Computed properties of TaSi5C2Ge4 (Pm)

This crystal was derived from SnSi5C2Ge4 (Pm; itself made from SiGe by substitution) by replacing Sn by Ta.

VASP relaxed the cell in PBEsol, with PBE PAW potentials (C, Si, Ge_d, Ta_pv), a 520 eV cutoff, Gaussian smearing of 0.1 eV. A copy was also relaxed with the machine-learned potential PET-MAD-S 1.6.

Computing times, on virtual CPUs of a shared server
Method | k-points | One run
PBEsol (VASP) | 5×11×4 | 3.4 min on 4 CPUs
LAK (VASP) | 5×11×4 | 5 min on 4 CPUs
PET-MAD-S 1.6 | n/a | under 1 s on 1 CPU
One run is the wall time to compute the 12-atom cell from scratch, at fixed geometry with those k-points, plus any analysis of its bands, orbitals and charges, which differs between methods.

An atom moved by 0.8 Å as the cell relaxed, so its bonds may not be those that it was built with. A machine-learned potential finds that this structure, once disturbed, distorts and gains at least 6 meV per atom. The density of states is a broadened average over interpolated bands, and can be 20% or more from the value at the Fermi level itself. In a related crystal, the density of states within 0.4 eV of E_F still moved on a denser k-mesh. The formation energy's elemental references include diamond-cubic C.

data_TaSi5C2Ge4
_symmetry_space_group_name_H-M 'Pm'
_symmetry_Int_Tables_number 6
_cell_length_a 6.931
_cell_length_b 3.024
_cell_length_c 9.27
_cell_angle_alpha 90
_cell_angle_beta 98.05
_cell_angle_gamma 90
loop_
_atom_site_label
_atom_site_fract_x
_atom_site_fract_y
_atom_site_fract_z
C1 0.9637 0.5 0.8272
C2 0.3347 0 0.9104
Si1 0.0691 0 0.9209
Si2 0.6976 0.5 0.8103
Si3 0.4781 0.5 0.9841
Si4 0.3137 0 0.7015
Si5 0.1678 0.5 0.3166
Ge1 0.605 0 0.5998
Ge2 0.5412 0.5 0.2588
Ge3 0.0321 0.5 0.6245
Ge4 0.944 0 0.1431
Ta1 0.8529 0 0.4027

Formation energy (eV/atom): PBEsol gives 0.196, PET-MAD-S 1.6 gives 0.263
Volume per atom (Å³): PBEsol gives 16.03, PET-MAD-S 1.6 gives 16.32
Bulk modulus (GPa): PET-MAD-S 1.6 gives 101
Density of states within 0.4 eV of E_F (states/eV per atom): PBEsol gives 0.28

It has no band gap in PBEsol. The tight-binding model GFN1-xTB has no result, as it relaxes the crystal to another structure.

At 0 K, PET-MAD-S 1.6 finds it unstable, with imaginary vibration in a supercell of 24 atoms (down to 75i cm⁻¹). In PBEsol it is unstable against its elements.